Crystal record: C7Si5 (C2)

This crystal was modelled from Ge7Si5 (C2; itself made from Ge by substitution) by replacing Ge by C.

Method
We optimised the atoms and lattice with plane-wave PBEsol, keeping the symmetry. For comparison we relaxed it with the machine-learned potential PET-MAD-S 1.6 and r2SCAN.

Computing times, on virtual CPUs of a shared Intel Xeon (Granite Rapids) server
Method | k-points | One run
PBEsol | 8×8×6 | 2.4 min on 1 CPU
r2SCAN | 8×8×6 | 70 s on 1 CPU
PET-MAD-S 1.6 | n/a | under 1 s on 1 CPU
One run is the wall time to compute the 12-atom cell from scratch, at fixed geometry with those k-points, plus any analysis of its bands, orbitals and charges, which differs between methods.

The formation energy's elemental references include diamond-cubic C.

Structure
The crystal is monoclinic (C2). Its primitive cell in POSCAR format:
C7Si5
1.0
4.7506 -2.141 0.0059
4.7506 2.1409 0.0059
-1.8932 0 5.711
Si C
5 7
Direct
0.6012 0.7432 0.589
0.9458 0.0527 0.7449
0.5846 0.4154 0
0.9473 0.0542 0.255
0.2568 0.3988 0.411
0.3406 0.035 0.8642
0.5664 0.8055 0.0795
0.3781 0.9648 0.3126
0.6845 0.3155 0.5
0.0352 0.6219 0.6874
0.1945 0.4336 0.9205
0.965 0.6594 0.1358

Properties
Band gap (eV): PBEsol gives 0.00, r2SCAN gives 0.29
Formation energy (eV/atom): PBEsol gives 0.299, PET-MAD-S 1.6 gives 0.281
Volume per atom (Å³): PBEsol gives 9.68, PET-MAD-S 1.6 gives 9.66, r2SCAN gives 9.77
Bulk modulus (GPa): PBEsol gives 222, PET-MAD-S 1.6 gives 236

It has no band gap in PBEsol, and the states at the Fermi level are mainly Si p and C p.

Stability
At 0 K, PBEsol finds no imaginary vibration at the zone centre. In PBEsol it is unstable against its elements.